Na3FeP2 (Ibam)

The starting structure is that of Na3AlP2 (Ibam), with Al replaced by Fe.

Method
VASP relaxed the atoms and the lattice in PBE, with PBE PAW potentials (Na_pv, P, Fe_pv), a 520 eV cutoff, Gaussian smearing of 0.1 eV and 5×5×5 k-points along the computed cell's own vectors. The spins are collinear and spin–orbit coupling is left out, so no moment has an orbital part. An atom's moment is the part within a sphere round it, so the atoms' moments needn't add up to the cell's. In a test, such moments on V to Ni lay typically 0.2 to 0.4 μB from measured ordered moments. In a test, a search of spin orders like the one below ended with antiparallel spins for three in four known antiferromagnets, and with parallel ones for seven in eight ferromagnets.

Computing times, on virtual CPUs of a shared server
Method | k-points | Work | Runs | Total CPU time
PBE (VASP) | 5×5×5 | 1 cell of 24 atoms, relaxed | 13 | 14 h
A total includes any relaxation, mostly from another method's geometry, and further runs for band edges, spin states, other properties or references, whose cells and meshes can differ.

The PBE formation energy is against the pure elements, each relaxed by the same method, and has no fitted corrections. In a test on known compounds, such values lay typically 0.05 eV per atom from measured enthalpies, and over 0.18 in one case of ten. It doesn't show whether the crystal is stable against other compounds.

Structure
The crystal is orthorhombic (Ibam). Its 24-atom cell in extended XYZ format, in Å:
24
Lattice="0 0 5.6977 3.4155 -6.5105 2.8488 10.2464 6.5105 2.8488" pbc="T T T"
Na 3.415 0 4.273
Na 3.415 0 1.424
Na 8.129 -2.433 5.698
Na 5.533 -2.433 2.849
Na 4.714 -4.077 5.698
Na 12.364 2.433 5.698
Na 10.246 0 4.273
Na 10.246 0 7.122
Na 1.298 -2.433 5.698
Na 8.948 4.077 5.698
Na 8.129 2.433 8.546
Na 5.533 2.433 5.698
P 1.306 -1.29 2.849
P 5.525 1.29 2.849
P 5.525 -1.29 5.698
P 4.722 -5.221 8.546
P 8.137 -1.29 8.546
P 12.356 1.29 8.546
P 8.94 5.221 2.849
P 8.137 1.29 5.698
Fe 0 0 1.424
Fe 0 0 4.273
Fe 6.831 0 7.122
Fe 6.831 0 4.273

Spin moments in μB, in the same order of atoms:
PBE: 0.00 0.00 0.00 0.00 0.00 0.00 0.00 0.00 0.00 0.00 0.00 0.00 0.00 0.00 0.00 0.00 0.00 0.00 0.00 0.00 2.64 −2.64 −2.64 2.64

Results
Property | Method and value
Net spin moment of the 24-atom cell | PBE gives 0.00 μB
Formation energy | PBE gives −0.350 eV/atom
Volume | PBE gives 21.12 Å³ per atom

In PBE the state given has antiparallel spins that cancel, and a gap at the computed k-points. Its spins started with sizes of 3 μB on Fe. The cell was doubled to hold this order. The crystal was first relaxed from a start with parallel spins, and two other patterns of signs were then tried at that geometry. The lower lay 130 meV per atom of Fe below the first state, so it was relaxed in its turn and is the one given. The first had parallel spins, with a net moment of 11.12 μB for this cell. An order that wasn't tried may lie lower. The relaxation kept the symmetry of the atoms and their starting spins. Any distortions of under 0.02 Å were then averaged out.